Relaxed structures: PbCuF4

Films of PbCuF4 with (010) faces were cut to different thicknesses. Each has the bulk's composition, and bare surfaces. Indices refer to the conventional cell of the ordered crystal (C2/m). The in-plane lattice was held at the bulk's, and all atoms relaxed.

The (010) surface of PbCuF4 (C2/m), 5.7 Å film, spin-polarized, relaxed in PBEsol (Quantum ESPRESSO):
12
Lattice="5.4083 -0.009 0 -1.4496 5.8666 0 0 0 18.479" pbc="T T F"
F 3.548 1.056 6.875
F 0.41 4.802 6.875
Pb -0.725 2.933 7.771
Cu 2.704 -0.005 8.149
F 1.021 1.883 8.996
F 2.938 3.974 8.996
F 3.663 1.041 9.483
F 0.296 4.817 9.483
Cu 1.979 2.929 10.33
Pb 0 0 10.709
F 1.135 1.868 11.604
F 2.823 3.989 11.604

The (010) surface of PbCuF4 (C2/m), 8.6 Å film, spin-polarized, relaxed in PBEsol (Quantum ESPRESSO):
18
Lattice="5.4083 -0.009 0 -1.4496 5.8666 0 0 0 21.3478" pbc="T T F"
F 3.481 1.171 6.695
F 0.478 4.687 6.695
Pb -0.725 2.933 7.83
Cu 2.704 -0.005 7.91
F 3.682 0.988 9.226
F 0.276 4.87 9.226
F 0.938 2.03 9.351
F 3.021 3.828 9.351
Pb 0 0 10.674
Cu 1.979 2.929 10.674
F 0.938 2.03 11.997
F 3.021 3.828 11.997
F 3.682 0.988 12.122
F 0.276 4.87 12.122
Cu 2.704 -0.005 13.437
Pb -0.725 2.933 13.518
F 3.481 1.171 14.653
F 0.478 4.687 14.653

The (010) surface of PbCuF4 (C2/m), 11.5 Å film, spin-polarized, relaxed in PBEsol (Quantum ESPRESSO):
24
Lattice="5.4083 -0.009 0 -1.4496 5.8666 0 0 0 24.2165" pbc="T T F"
F 3.525 1.071 6.872
F 0.433 4.786 6.872
Pb -0.725 2.933 7.776
Cu 2.704 -0.005 8.15
F 0.995 1.901 9.048
F 2.964 3.956 9.048
F 3.601 1.088 9.475
F 0.358 4.77 9.475
Cu 1.979 2.929 10.339
Pb 0 0 10.752
F 0.843 2.164 11.649
F 3.115 3.694 11.649
F 3.84 0.76 12.568
F 0.119 5.097 12.568
Pb -0.725 2.933 13.464
Cu 2.704 -0.005 13.878
F 1.083 1.837 14.741
F 2.876 4.021 14.741
F 3.689 1.023 15.168
F 0.27 4.835 15.168
Cu 1.979 2.929 16.067
Pb 0 0 16.44
F 1.158 1.853 17.345
F 2.801 4.005 17.345
